Crystal record: VMo3STe7 (P3m1)

VMo3STe7 was modelled from WMo3STe7 (P3m1; itself made from MoTe2 by substitution) by replacing W by V.

rev-vdW-DF2: plane-wave DFT (VASP), gave the structure
r2SCAN+rVV10: meta-GGA DFT (VASP), at the rev-vdW-DF2 geometry

Computing times, on virtual CPUs of a shared server
Method | k-points | One run
rev-vdW-DF2 (VASP) | 11×11×1 | 5.5 min on 16 CPUs
r2SCAN+rVV10 (VASP) | 11×11×1 | 41 min on 6 CPUs
One run is the wall time to compute the 12-atom cell from scratch, at fixed geometry with those k-points, plus any analysis of its bands, orbitals and charges, which differs between methods.

The density of states is a broadened average over interpolated bands, and can be 20% or more from the value at the Fermi level itself. The formation energy's elemental references include the S8 molecule. The spins were started parallel, and another order may lie lower.

Method | Formation energy (eV/atom) | Spin moment per atom (μB) | Volume per atom (Å³) | Density of states within 0.4 eV of E_F (states/eV per atom)
rev-vdW-DF2 | −0.335 | 0.07 | 24.19 | 0.31
r2SCAN+rVV10 | n/a | 0.08 | n/a | 0.26

It has no band gap in rev-vdW-DF2, and the states at the Fermi level are mainly V d and Mo d.

The crystal is trigonal (P3m1). Its primitive cell in POSCAR format:
VMo3STe7
1.0
1.7472 -3.0263 0
1.7472 3.0263 0
0 0 27.4473
S Mo Te V
1 3 7 1
Direct
0 0 0.1866
0.3333 0.6667 0.1349
0 0 0.3669
0.3333 0.6667 0.6245
0.3333 0.6667 0.3003
0 0 0.0669
0.3333 0.6667 0.4336
0.3333 0.6667 0.8146
0 0 0.5577
0 0 0.6912
0.3333 0.6667 0.9436
0 0 0.8791